Relaxed structures: IrPd3

In IrPd3, every Pd atom was replaced by Co, Ru or Pt. Each began in the structure of IrPd3, and the atoms and the lattice relaxed within its symmetry.

IrPd3 (Pm-3m), relaxed in rMS-RPBEl (VASP):
{"group": "Pm-3m", "cell": {"a": 3.868}, "sites": [["Ir", "1a", 0, 0, 0], ["Pd", "3c", 0, 0.5, 0.5]]}

IrPd3 (Pm-3m), relaxed in r2SCAN+rVV10 (VASP):
{"group": "Pm-3m", "cell": {"a": 3.878}, "sites": [["Ir", "1a", 0, 0, 0], ["Pd", "3c", 0, 0.5, 0.5]]}

IrCo3 (Pm-3m), spin-polarized, relaxed in r2SCAN (VASP):
{"group": "Pm-3m", "cell": {"a": 3.64}, "sites": [["Co", "3c", 0, 0.5, 0.5], ["Ir", "1a", 0, 0, 0]]}

IrCo3 (Pm-3m), spin-polarized, relaxed in PBEsol (Quantum ESPRESSO):
{"group": "Pm-3m", "cell": {"a": 3.58}, "sites": [["Co", "3c", 0, 0.5, 0.5], ["Ir", "1a", 0, 0, 0]]}

IrCo3 (Pm-3m), spin-polarized, relaxed in LDA (GPAW) (doubtful):
{"group": "Pm-3m", "cell": {"a": 3.517}, "sites": [["Co", "3c", 0, 0.5, 0.5], ["Ir", "1a", 0, 0, 0]]}

IrCo3 (Pm-3m), spin-polarized, relaxed in rMS-RPBEl (VASP):
{"group": "Pm-3m", "cell": {"a": 3.627}, "sites": [["Co", "3c", 0, 0.5, 0.5], ["Ir", "1a", 0, 0, 0]]}

IrCo3 (Pm-3m), spin-polarized, relaxed in r2SCAN+rVV10 (VASP):
{"group": "Pm-3m", "cell": {"a": 3.63}, "sites": [["Co", "3c", 0, 0.5, 0.5], ["Ir", "1a", 0, 0, 0]]}

IrRu3 (Pm-3m), relaxed in r2SCAN (VASP):
{"group": "Pm-3m", "cell": {"a": 3.803}, "sites": [["Ir", "1a", 0, 0, 0], ["Ru", "3c", 0, 0.5, 0.5]]}

IrRu3 (Pm-3m), relaxed in LDA (GPAW):
{"group": "Pm-3m", "cell": {"a": 3.754}, "sites": [["Ir", "1a", 0, 0, 0], ["Ru", "3c", 0, 0.5, 0.5]]}

IrRu3 (Pm-3m), relaxed in rMS-RPBEl (VASP):
{"group": "Pm-3m", "cell": {"a": 3.79}, "sites": [["Ir", "1a", 0, 0, 0], ["Ru", "3c", 0, 0.5, 0.5]]}

IrRu3 (Pm-3m), relaxed in r2SCAN+rVV10 (VASP):
{"group": "Pm-3m", "cell": {"a": 3.796}, "sites": [["Ir", "1a", 0, 0, 0], ["Ru", "3c", 0, 0.5, 0.5]]}

IrPt3 (Pm-3m), relaxed in r2SCAN (VASP):
{"group": "Pm-3m", "cell": {"a": 3.921}, "sites": [["Ir", "1a", 0, 0, 0], ["Pt", "3c", 0, 0.5, 0.5]]}

IrPt3 (Pm-3m), relaxed in LDA (GPAW):
{"group": "Pm-3m", "cell": {"a": 3.868}, "sites": [["Ir", "1a", 0, 0, 0], ["Pt", "3c", 0, 0.5, 0.5]]}

IrPt3 (Pm-3m), relaxed in rMS-RPBEl (VASP):
{"group": "Pm-3m", "cell": {"a": 3.89}, "sites": [["Ir", "1a", 0, 0, 0], ["Pt", "3c", 0, 0.5, 0.5]]}

IrPt3 (Pm-3m), relaxed in r2SCAN+rVV10 (VASP):
{"group": "Pm-3m", "cell": {"a": 3.912}, "sites": [["Ir", "1a", 0, 0, 0], ["Pt", "3c", 0, 0.5, 0.5]]}

IrCo3 (Pm-3m), held on the lattice of IrPd3, spin-polarized, relaxed in r2SCAN (VASP):
{"group": "Pm-3m", "cell": {"a": 3.89}, "sites": [["Co", "3c", 0, 0.5, 0.5], ["Ir", "1a", 0, 0, 0]]}

IrCo3 (Pm-3m), held on the lattice of IrPd3, spin-polarized, relaxed in PBEsol (Quantum ESPRESSO):
{"group": "Pm-3m", "cell": {"a": 3.861}, "sites": [["Co", "3c", 0, 0.5, 0.5], ["Ir", "1a", 0, 0, 0]]}

IrCo3 (Pm-3m), held on the lattice of IrPd3, spin-polarized, relaxed in LDA (GPAW):
{"group": "Pm-3m", "cell": {"a": 3.827}, "sites": [["Co", "3c", 0, 0.5, 0.5], ["Ir", "1a", 0, 0, 0]]}

IrCo3 (Pm-3m), held on the lattice of IrPd3, spin-polarized, relaxed in rMS-RPBEl (VASP):
{"group": "Pm-3m", "cell": {"a": 3.868}, "sites": [["Co", "3c", 0, 0.5, 0.5], ["Ir", "1a", 0, 0, 0]]}

IrCo3 (Pm-3m), held on the lattice of IrPd3, spin-polarized, relaxed in r2SCAN+rVV10 (VASP):
{"group": "Pm-3m", "cell": {"a": 3.878}, "sites": [["Co", "3c", 0, 0.5, 0.5], ["Ir", "1a", 0, 0, 0]]}
